Computed properties of LiAgC12 (P6/mmm)

This crystal was modelled from LiMgC12 (P6/mmm; itself made from LiC6 by substitution) by replacing Mg by Zn, then replacing Zn by Ag.

We optimised the atoms and lattice with plane-wave PBE, keeping the symmetry. For comparison we relaxed it with the machine-learned potential MACE-MPA-0 and r2SCAN.

Computing times, on virtual CPUs of a shared Intel Xeon (Granite Rapids) server
Method | k-points | One run
PBE | 8×8×3 | 62 s on 1 CPU
r2SCAN | 8×8×3 | 80 s on 1 CPU
MACE-MPA-0 | n/a | 1.2 s on 1 CPU
One run is the wall time to compute the 14-atom cell from scratch, at fixed geometry with those k-points, plus any analysis of its bands, orbitals and charges, which differs between methods.

A machine-learned potential finds that this structure, once disturbed, distorts and gains at least 57 meV per atom. The density of states is a broadened average over interpolated bands, and can be 20% or more from the value at the Fermi level itself. The formation energy's elemental references include diamond-cubic C.

data_LiAgC12
_symmetry_space_group_name_H-M 'P6/mmm'
_symmetry_Int_Tables_number 191
_cell_length_a 4.287
_cell_length_b 4.287
_cell_length_c 11.623
_cell_angle_alpha 90
_cell_angle_beta 90
_cell_angle_gamma 120
loop_
_atom_site_label
_atom_site_fract_x
_atom_site_fract_y
_atom_site_fract_z
Li1 0 0 0.5
C1 0 0.3333 0.3356
Ag1 0 0 0

Property | PBE | MACE-MPA-0 | r2SCAN
Formation energy (eV/atom) | 0.014 | 0.025 | 0.043
Volume per atom (Å³) | 13.21 | 10.27 | 11.58
Density of states within 0.4 eV of E_F (states/eV per atom) | 0.18 | n/a | 0.17
Highest phonon at Γ (cm⁻¹) | 1441 | 1341 | n/a

It has no band gap in PBE, and the states at the Fermi level are mainly C p. The tight-binding model GFN1-xTB has no result, as it relaxes the parent to another structure.

At 0 K, PBE finds almost no stiffness against one strain.